Relaxed structures: Ta2Nb2Ru

In Ta2Nb2Ru, one Ta atom in 10 was replaced by Sc, Ti or Hf. All runs used one cell of 25 atoms, in which the atoms and the lattice relaxed.

Ta2Nb2Ru (I4/mmm), relaxed in HSE06:
{"group": "I4/mmm", "cell": {"a": 3.204, "c": 16.421}, "sites": [["Nb", "4e", 0, 0, 0.2007], ["Ru", "2a", 0, 0, 0], ["Ta", "4e", 0, 0, 0.4034]]}

Sc substituting for Ta in Ta2Nb2Ru (I4/mmm), 1 in 10, relaxed in r2SCAN:
{"group": "I4", "cell": {"a": 7.192, "c": 16.484}, "sites": [["Nb", "2a", 0, 0, 0.5992], ["Nb", "2a", 0, 0, 0.9989], ["Nb", "8c", 0.1001, 0.3016, 0.0987], ["Nb", "8c", 0.1013, 0.3001, 0.5004], ["Ru", "2a", 0, 0, 0.7996], ["Ru", "8c", 0.1025, 0.3038, 0.3012], ["Sc", "2a", 0, 0, 0.2077], ["Ta", "2a", 0, 0, 0.3965], ["Ta", "8c", 0.0992, 0.2999, 0.7034], ["Ta", "8c", 0.1001, 0.3007, 0.8959]]}

Sc substituting for Ta in Ta2Nb2Ru (I4/mmm), 1 in 10, relaxed in PBEsol:
{"group": "I4", "cell": {"a": 7.152, "c": 16.303}, "sites": [["Nb", "2a", 0, 0, 0.599], ["Nb", "2a", 0, 0, 0.9993], ["Nb", "8c", 0.1003, 0.3015, 0.0985], ["Nb", "8c", 0.101, 0.3, 0.5006], ["Ru", "2a", 0, 0, 0.7996], ["Ru", "8c", 0.1022, 0.3034, 0.3011], ["Sc", "2a", 0, 0, 0.207], ["Ta", "2a", 0, 0, 0.3966], ["Ta", "8c", 0.0995, 0.3, 0.7032], ["Ta", "8c", 0.1, 0.3006, 0.8962]]}

Sc substituting for Ta in Ta2Nb2Ru (I4/mmm), 1 in 10, relaxed in HSE06:
{"group": "I4", "cell": {"a": 7.163, "c": 16.508}, "sites": [["Nb", "2a", 0, 0, 0.399], ["Nb", "2a", 0, 0, 0.999], ["Nb", "8c", 0.0998, 0.3016, 0.4984], ["Nb", "8c", 0.1017, 0.3001, 0.9005], ["Ru", "2a", 0, 0, 0.1996], ["Ru", "8c", 0.1025, 0.3039, 0.7013], ["Sc", "2a", 0, 0, 0.6082], ["Ta", "2a", 0, 0, 0.7967], ["Ta", "8c", 0.0991, 0.3, 0.1033], ["Ta", "8c", 0.1002, 0.3007, 0.2958]]}

Ti substituting for Ta in Ta2Nb2Ru (I4/mmm), 1 in 10, relaxed in r2SCAN:
{"group": "I4", "cell": {"a": 7.172, "c": 16.432}, "sites": [["Nb", "2a", 0, 0, 0.5995], ["Nb", "2a", 0, 0, 0.9999], ["Nb", "8c", 0.0995, 0.299, 0.1], ["Nb", "8c", 0.1005, 0.2999, 0.5005], ["Ru", "2a", 0, 0, 0.7997], ["Ru", "8c", 0.1002, 0.2994, 0.3], ["Ta", "2a", 0, 0, 0.3954], ["Ta", "8c", 0.0998, 0.3005, 0.8961], ["Ta", "8c", 0.1005, 0.3006, 0.7036], ["Ti", "2a", 0, 0, 0.205]]}

Ti substituting for Ta in Ta2Nb2Ru (I4/mmm), 1 in 10, relaxed in PBEsol:
{"group": "I4", "cell": {"a": 7.133, "c": 16.264}, "sites": [["Nb", "2a", 0, 0, 0.0002], ["Nb", "2a", 0, 0, 0.5994], ["Nb", "8c", 0.0995, 0.2989, 0.0999], ["Nb", "8c", 0.1004, 0.2999, 0.5007], ["Ru", "2a", 0, 0, 0.7997], ["Ru", "8c", 0.1, 0.2991, 0.2999], ["Ta", "2a", 0, 0, 0.3957], ["Ta", "8c", 0.0998, 0.3004, 0.8963], ["Ta", "8c", 0.1006, 0.3006, 0.7034], ["Ti", "2a", 0, 0, 0.2044]]}

Ti substituting for Ta in Ta2Nb2Ru (I4/mmm), 1 in 10, relaxed in HSE06:
{"group": "I4", "cell": {"a": 7.142, "c": 16.442}, "sites": [["Nb", "2a", 0, 0, 0.0001], ["Nb", "2a", 0, 0, 0.5992], ["Nb", "8c", 0.0993, 0.2988, 0.0997], ["Nb", "8c", 0.1007, 0.2999, 0.5008], ["Ru", "2a", 0, 0, 0.7997], ["Ru", "8c", 0.1002, 0.2994, 0.2999], ["Ta", "2a", 0, 0, 0.3955], ["Ta", "8c", 0.0999, 0.3005, 0.8962], ["Ta", "8c", 0.1007, 0.3006, 0.7035], ["Ti", "2a", 0, 0, 0.2052]]}

Hf substituting for Ta in Ta2Nb2Ru (I4/mmm), 1 in 10, relaxed in r2SCAN:
{"group": "I4", "cell": {"a": 7.198, "c": 16.484}, "sites": [["Hf", "2a", 0, 0, 0.2063], ["Nb", "2a", 0, 0, 0.5993], ["Nb", "2a", 0, 0, 0.9997], ["Nb", "8c", 0.1006, 0.3001, 0.5002], ["Nb", "8c", 0.1007, 0.302, 0.0986], ["Ru", "2a", 0, 0, 0.7999], ["Ru", "8c", 0.1016, 0.3031, 0.301], ["Ta", "2a", 0, 0, 0.3972], ["Ta", "8c", 0.0992, 0.2997, 0.7034], ["Ta", "8c", 0.1001, 0.3001, 0.8962]]}

Hf substituting for Ta in Ta2Nb2Ru (I4/mmm), 1 in 10, relaxed in PBEsol:
{"group": "I4", "cell": {"a": 7.158, "c": 16.316}, "sites": [["Hf", "2a", 0, 0, 0.2058], ["Nb", "2a", 0, 0, 0.5992], ["Nb", "2a", 0, 0, 0.9999], ["Nb", "8c", 0.1005, 0.3, 0.5004], ["Nb", "8c", 0.1007, 0.3019, 0.0985], ["Ru", "2a", 0, 0, 0.8], ["Ru", "8c", 0.1016, 0.3031, 0.3009], ["Ta", "2a", 0, 0, 0.3973], ["Ta", "8c", 0.0993, 0.2997, 0.7032], ["Ta", "8c", 0.1001, 0.3001, 0.8965]]}

Hf substituting for Ta in Ta2Nb2Ru (I4/mmm), 1 in 10, relaxed in HSE06:
{"group": "I4", "cell": {"a": 7.171, "c": 16.497}, "sites": [["Hf", "2a", 0, 0, 0.2064], ["Nb", "2a", 0, 0, 0.599], ["Nb", "2a", 0, 0, 0.9999], ["Nb", "8c", 0.1007, 0.302, 0.0983], ["Nb", "8c", 0.1008, 0.3002, 0.5004], ["Ru", "2a", 0, 0, 0.8], ["Ru", "8c", 0.1016, 0.3031, 0.3011], ["Ta", "2a", 0, 0, 0.3975], ["Ta", "8c", 0.0989, 0.2997, 0.7032], ["Ta", "8c", 0.1002, 0.3002, 0.8963]]}
